Relaxed structures: WO2

Biaxial strain was applied to WO2 in the (110) plane. Positive strain is tensile. The atoms and the rest of the lattice relaxed, so that the only stress is the imposed one.

WO2 (P42/mnm), -1% biaxial strain in the (110) plane, relaxed in PBEsol:
{"group": "Cmmm", "cell": {"a": 6.937, "b": 7.025, "c": 2.644}, "sites": [["O", "4h", 0.22, 0, 0.5], ["O", "4i", 0, 0.2797, 0], ["W", "2a", 0, 0, 0], ["W", "2c", 0, 0.5, 0.5]]}

WO2 (P42/mnm), -2% biaxial strain in the (110) plane, relaxed in PBEsol:
{"group": "Cmmm", "cell": {"a": 6.867, "b": 7.043, "c": 2.617}, "sites": [["O", "4h", 0.2204, 0, 0.5], ["O", "4i", 0, 0.2791, 0], ["W", "2a", 0, 0, 0], ["W", "2c", 0, 0.5, 0.5]]}

WO2 (P42/mnm), -3% biaxial strain in the (110) plane, relaxed in PBEsol:
{"group": "Cmmm", "cell": {"a": 6.797, "b": 7.06, "c": 2.59}, "sites": [["O", "4h", 0.2207, 0, 0.5], ["O", "4i", 0, 0.2786, 0], ["W", "2a", 0, 0, 0], ["W", "2c", 0, 0.5, 0.5]]}

WO2 (P42/mnm), -3% biaxial strain in the (110) plane, other dimensions held, relaxed in PBEsol:
{"group": "Cmmm", "cell": {"a": 6.797, "b": 7.007, "c": 2.59}, "sites": [["O", "4h", 0.2207, 0, 0.5], ["O", "4i", 0, 0.2786, 0], ["W", "2a", 0, 0, 0], ["W", "2c", 0, 0.5, 0.5]]}
